Relaxed structures: SnSeTe

Films of SnSeTe were cut with (001), (010) or (110) faces. Each has the bulk's composition, and bare surfaces. Indices refer to the conventional cell of the ordered crystal (Pnma). The in-plane lattice was held at the bulk's, and all atoms relaxed.

SnSeTe (Pnma), relaxed in PBEsol:
{"group": "Pnma", "cell": {"a": 15.922, "b": 4.03, "c": 5.845}, "sites": [["Se", "4c", 0.1945, 0.25, 0.6812], ["Sn", "4c", 0.1881, 0.25, 0.1552], ["Te", "4c", 0.0392, 0.75, 0.1431]]}

The (001) surface of SnSeTe (Pnma), 8.8 Å film, relaxed in PBEsol:
18
Lattice="15.9228 0 0 0 4.0302 0 0 0 20.967" pbc="T T F"
Te 0.715 3.023 6.632
Se 4.834 3.023 6.812
Sn 3.064 1.008 6.964
Te 14.739 1.008 7.37
Sn 12.631 3.023 8.431
Se 10.849 1.008 8.458
Te 7.294 1.008 9.618
Sn 5.044 3.023 9.679
Se 3.084 1.008 9.757
Se 12.839 3.023 11.21
Sn 10.878 1.008 11.288
Te 8.629 3.023 11.349
Sn 3.292 1.008 12.536
Se 5.074 3.023 12.509
Te 1.184 3.023 13.597
Sn 12.859 3.023 14.003
Se 11.089 1.008 14.155
Te 15.208 1.008 14.335

The (010) surface of SnSeTe (Pnma), 8.1 Å film, relaxed in PBEsol:
24
Lattice="5.8453 0 0 0 15.9228 0 0 0 19.0447" pbc="T T F"
Sn 3.946 4.077 6.368
Sn 4.822 12.038 6.368
Se 0.891 3.813 6.596
Se 2.032 11.774 6.596
Te 3.937 6.829 7.663
Te 1.263 7.589 7.699
Te 4.831 14.79 7.663
Te 1.66 15.551 7.699
Sn 1.328 2.438 8.733
Sn 1.594 10.399 8.733
Se 3.967 2.912 8.793
Se 4.801 10.873 8.793
Se 1.044 5.049 10.252
Sn 4.251 5.524 10.311
Se 1.878 13.011 10.252
Sn 4.517 13.485 10.311
Te 4.185 0.372 11.345
Te 4.583 8.334 11.345
Te 1.014 1.132 11.382
Te 1.908 9.094 11.382
Se 3.814 4.149 12.448
Se 4.954 12.11 12.448
Sn 1.023 3.885 12.676
Sn 1.899 11.846 12.676

The (110) surface of SnSeTe (Pnma), 7.8 Å film, relaxed in PBEsol:
24
Lattice="16.4249 0 0 0 5.8453 0 0 0 20.5074" pbc="T T F"
Te 15.937 5.324 6.722
Sn 9.854 3.454 7.05
Se 3.593 4.942 7.266
Se 9.57 0.419 7.568
Sn 3.835 2.309 7.663
Te 14.617 0.942 8.495
Te 7.613 4.42 8.61
Sn 1.558 5.026 8.917
Se 1.641 2.065 9.189
Se 11.576 3.399 9.178
Sn 11.561 0.552 9.413
Te 5.96 2.219 9.731
Te 15.217 5.141 10.776
Sn 9.616 3.475 11.094
Se 9.601 0.476 11.329
Se 3.111 4.988 11.318
Sn 3.194 2.103 11.59
Te 13.564 1.497 11.897
Te 6.56 3.865 12.013
Sn 0.917 5.232 12.844
Se 11.607 3.342 12.939
Se 1.159 2.02 13.242
Sn 11.323 0.531 13.458
Te 5.24 2.402 13.785
